Relaxed structures: Sn3GeO8

In Sn3GeO8, one O atom in 16 (site 4 of 4) was replaced by N, F or P. All runs used one cell of 24 atoms, in which the atoms and the lattice relaxed.

N substituting for O (site 4 of 4) in Sn3GeO8 (Pmmm), 1 in 16, spin-polarized, relaxed in r2SCAN (VASP):
24
Lattice="6.2839 0 0 0 -6.6088 0 -3.142 0 -6.699" pbc="T T T"
Sn 0 0 -6.692
O 0 -3.304 -5.399
N 3.142 -3.304 -5.362
O 0 0 -4.57
O 3.142 0 -4.577
Sn 0 -3.304 -3.37
O 1.568 -4.682 -3.336
O 4.716 -4.682 -3.336
Sn 3.142 -3.304 -3.307
O 1.568 -1.927 -3.336
O 4.716 -1.927 -3.336
Ge -1.57 0 -3.347
Ge 1.57 0 -3.347
O 0 0 -2.133
O 3.142 0 -2.128
O 0 -3.304 -1.34
O 3.142 -3.304 -1.303
O 1.569 -5.326 -0.006
O 4.715 -5.326 -0.006
Sn 1.575 -3.304 -0.017
Sn 4.709 -3.304 -0.017
O 1.569 -1.283 -0.006
O 4.715 -1.283 -0.006
Sn 0 0 -0.02

N substituting for O (site 4 of 4) in Sn3GeO8 (Pmmm), 1 in 16, spin-polarized, relaxed in PBEsol (VASP):
24
Lattice="6.3019 0 0 0 -6.6257 0 -3.151 0 -6.7024" pbc="T T T"
Sn 0 0 -6.697
O 0 -3.313 -5.402
N 3.151 -3.313 -5.365
O 0 0 -4.571
O 3.151 0 -4.576
Sn 0 -3.313 -3.371
O 1.572 -4.691 -3.339
O 4.73 -4.691 -3.339
Sn 3.151 -3.313 -3.312
O 1.572 -1.934 -3.339
O 4.73 -1.934 -3.339
Ge -1.574 0 -3.349
Ge 1.574 0 -3.349
O 0 0 -2.137
O 3.151 0 -2.132
O 0 -3.313 -1.337
O 3.151 -3.313 -1.299
O 1.574 -5.342 -0.009
O 4.728 -5.342 -0.009
Sn 1.577 -3.313 -0.009
Sn 4.725 -3.313 -0.009
O 1.574 -1.284 -0.009
O 4.728 -1.284 -0.009
Sn 0 0 -0.016

F substituting for O (site 4 of 4) in Sn3GeO8 (Pmmm), 1 in 16, relaxed in r2SCAN (VASP):
24
Lattice="6.3501 0 0 0 -6.6198 0 -3.175 0 -6.762" pbc="T T T"
O -1.601 -5.313 -6.72
O 1.601 -5.313 -6.72
O -1.601 -1.307 -6.72
O 1.601 -1.307 -6.72
Sn 0 0 -6.723
O 0 -3.31 -5.483
F 3.175 -3.31 -5.433
O 0 0 -4.601
O 3.175 0 -4.608
O 1.601 -4.658 -3.405
O 4.749 -4.658 -3.405
Sn 0 -3.31 -3.421
O 1.601 -1.962 -3.405
O 4.749 -1.962 -3.405
Ge 1.596 0 -3.379
Ge 4.754 0 -3.379
Sn 3.175 -3.31 -3.313
O 0 0 -2.138
O 3.175 0 -2.116
O 0 -3.31 -1.306
O 3.175 -3.31 -1.337
Sn 1.628 -3.31 -0.081
Sn 4.722 -3.31 -0.081
Sn 0 0 -0.007

F substituting for O (site 4 of 4) in Sn3GeO8 (Pmmm), 1 in 16, relaxed in PBEsol (VASP):
24
Lattice="6.3643 0 0 0 -6.63 0 -3.1822 0 -6.7761" pbc="T T T"
O -1.604 -5.323 -6.731
O 1.604 -5.323 -6.731
O -1.604 -1.307 -6.731
O 1.604 -1.307 -6.731
Sn 0 0 -6.735
O 0 -3.315 -5.499
F 3.182 -3.315 -5.446
O 0 0 -4.607
O 3.182 0 -4.615
O 1.604 -4.663 -3.411
O 4.76 -4.663 -3.411
Sn 0 -3.315 -3.431
O 1.604 -1.967 -3.411
O 4.76 -1.967 -3.411
Ge 1.6 0 -3.387
Ge 4.764 0 -3.387
Sn 3.182 -3.315 -3.319
O 0 0 -2.147
O 3.182 0 -2.123
O 0 -3.315 -1.309
O 3.182 -3.315 -1.339
Sn 1.631 -3.315 -0.084
Sn 4.733 -3.315 -0.084
Sn 0 0 -0.01

P substituting for O (site 4 of 4) in Sn3GeO8 (Pmmm), 1 in 16, relaxed in r2SCAN (VASP):
24
Lattice="6.4224 0 0 0 -6.5365 0.0976 -3.2112 0.1064 -7.1602" pbc="T T T"
O -1.677 -5.134 -6.839
O 1.66 -5.134 -6.839
Sn -0.009 -6.366 -6.689
O -0.009 -3.063 -5.753
P 3.202 -2.351 -5.508
O 3.202 -0.728 -5.392
O -0.009 -0.063 -4.73
O -1.593 -4.62 -3.603
O 1.575 -4.62 -3.603
Sn -0.009 -3.235 -3.6
Ge -1.525 0.005 -3.417
Ge 1.507 0.005 -3.417
Sn 3.202 -3.329 -3.27
O 1.531 -1.876 -3.305
O 4.874 -1.876 -3.305
O 3.202 -6.397 -2.582
O -0.009 -6.361 -2.169
O -0.009 -3.381 -1.387
O 3.202 -3.508 -1.281
O 1.739 -1.149 -0.401
O 4.665 -1.149 -0.401
Sn -0.009 -0.003 -0.222
Sn 1.619 -3.199 -0.017
Sn 4.786 -3.199 -0.017

P substituting for O (site 4 of 4) in Sn3GeO8 (Pmmm), 1 in 16, relaxed in PBEsol (VASP):
24
Lattice="6.4285 0 0 0 -6.5469 0.1045 -3.2142 0.1141 -7.1598" pbc="T T T"
O -1.684 -5.129 -6.817
O 1.666 -5.129 -6.817
Sn -0.009 -6.357 -6.684
O -0.009 -3.059 -5.75
P 3.205 -2.333 -5.489
O 3.205 -0.702 -5.362
O -0.009 -0.07 -4.732
O -1.594 -4.632 -3.613
O 1.577 -4.632 -3.613
Sn -0.009 -3.241 -3.6
Ge -1.532 -0.001 -3.428
Ge 1.514 -0.001 -3.428
Sn 3.205 -3.353 -3.26
O 1.541 -1.884 -3.307
O 4.87 -1.884 -3.307
O 3.205 -6.396 -2.567
O -0.009 -6.37 -2.171
O -0.009 -3.385 -1.385
O 3.205 -3.528 -1.267
O 1.742 -1.141 -0.412
O 4.668 -1.141 -0.412
Sn -0.009 0.001 -0.225
Sn 1.617 -3.196 -0.008
Sn 4.794 -3.196 -0.008
